Relaxed structures: ZnGeN2

One point defect at a time was put into ZnGeN2: Ge-on-Zn antisite; O interstitial. The perfect cell has 28 atoms. Its lattice was held, and the atoms relaxed.

A neutral Ge-on-Zn antisite in ZnGeN2 (R-3m), 28-atom cell, relaxed in PBE (VASP):
{"group": "R-3", "cell": {"a": 7.913, "c": 15.281}, "sites": [["Ge", "3a", 0, 0, 0], ["Ge", "3b", 0, 0, 0.5], ["Ge", "18f", 0.05, 0.2399, 0.167], ["N", "6c", 0, 0, 0.2391], ["N", "18f", 0.0476, 0.2416, 0.9068], ["N", "18f", 0.0482, 0.2377, 0.4267], ["Zn", "18f", 0.0435, 0.2338, 0.6669]]}

A neutral O interstitial in ZnGeN2 (R-3m), 28-atom cell, relaxed in PBE (VASP):
{"group": "R3", "cell": {"a": 7.913, "c": 15.281}, "sites": [["Ge", "3a", 0, 0, 0.1451], ["Ge", "9b", 0.048, 0.2466, 0.8084], ["Ge", "9b", 0.1437, 0.713, 0.1472], ["N", "3a", 0, 0, 0.4091], ["N", "3a", 0, 0, 0.86], ["N", "9b", 0.0541, 0.2465, 0.0781], ["N", "9b", 0.055, 0.2418, 0.5545], ["N", "9b", 0.1399, 0.7182, 0.403], ["N", "9b", 0.1461, 0.7198, 0.8855], ["O", "3a", 0, 0, 0.9506], ["Zn", "3a", 0, 0, 0.6458], ["Zn", "9b", 0.0341, 0.2331, 0.3129], ["Zn", "9b", 0.1122, 0.714, 0.6475]]}
